Relaxed structures: BP

A uniaxial stress strained BP along [0001]. Positive strain is tensile. The atoms and the rest of the lattice relaxed, so that the only stress is the imposed one.

BP (P63mc), relaxed in RPBE (GPAW):
{"group": "P6_3mc", "cell": {"a": 3.221, "c": 5.337}, "sites": [["B", "2b", "1/3", "2/3", 0.0003], ["P", "2b", "1/3", "2/3", 0.3747]]}

BP (P63mc), +1% uniaxial strain along [0001], relaxed in PBEsol (Quantum ESPRESSO):
{"group": "P6_3mc", "cell": {"a": 3.178, "c": 5.328}, "sites": [["B", "2b", "1/3", "2/3", 0.0008], ["P", "2b", "1/3", "2/3", 0.3742]]}

BP (P63mc), +1% uniaxial strain along [0001], relaxed in RPBE (GPAW):
{"group": "P6_3mc", "cell": {"a": 3.219, "c": 5.391}, "sites": [["B", "2b", "1/3", "2/3", 0.0006], ["P", "2b", "1/3", "2/3", 0.3744]]}

BP (P63mc), +2% uniaxial strain along [0001], relaxed in PBEsol (Quantum ESPRESSO):
{"group": "P6_3mc", "cell": {"a": 3.176, "c": 5.38}, "sites": [["B", "2b", "1/3", "2/3", 0.0011], ["P", "2b", "1/3", "2/3", 0.3739]]}

BP (P63mc), +2% uniaxial strain along [0001], relaxed in RPBE (GPAW):
{"group": "P6_3mc", "cell": {"a": 3.218, "c": 5.444}, "sites": [["B", "2b", "1/3", "2/3", 0.0009], ["P", "2b", "1/3", "2/3", 0.3741]]}

BP (P63mc), +3% uniaxial strain along [0001], relaxed in PBEsol (Quantum ESPRESSO):
{"group": "P6_3mc", "cell": {"a": 3.175, "c": 5.433}, "sites": [["B", "2b", "1/3", "2/3", 0.0014], ["P", "2b", "1/3", "2/3", 0.3736]]}

BP (P63mc), +3% uniaxial strain along [0001], relaxed in RPBE (GPAW):
{"group": "P6_3mc", "cell": {"a": 3.217, "c": 5.498}, "sites": [["B", "2b", "1/3", "2/3", 0.0011], ["P", "2b", "1/3", "2/3", 0.3739]]}

BP (P63mc), +3% uniaxial strain along [0001], other dimensions held, relaxed in PBEsol (Quantum ESPRESSO):
{"group": "P6_3mc", "cell": {"a": 3.18, "c": 5.433}, "sites": [["B", "2b", "1/3", "2/3", 0.0013], ["P", "2b", "1/3", "2/3", 0.3737]]}

BP (P63mc), +3% uniaxial strain along [0001], other dimensions held, relaxed in RPBE (GPAW):
{"group": "P6_3mc", "cell": {"a": 3.22, "c": 5.498}, "sites": [["B", "2b", "1/3", "2/3", 0.001], ["P", "2b", "1/3", "2/3", 0.374]]}
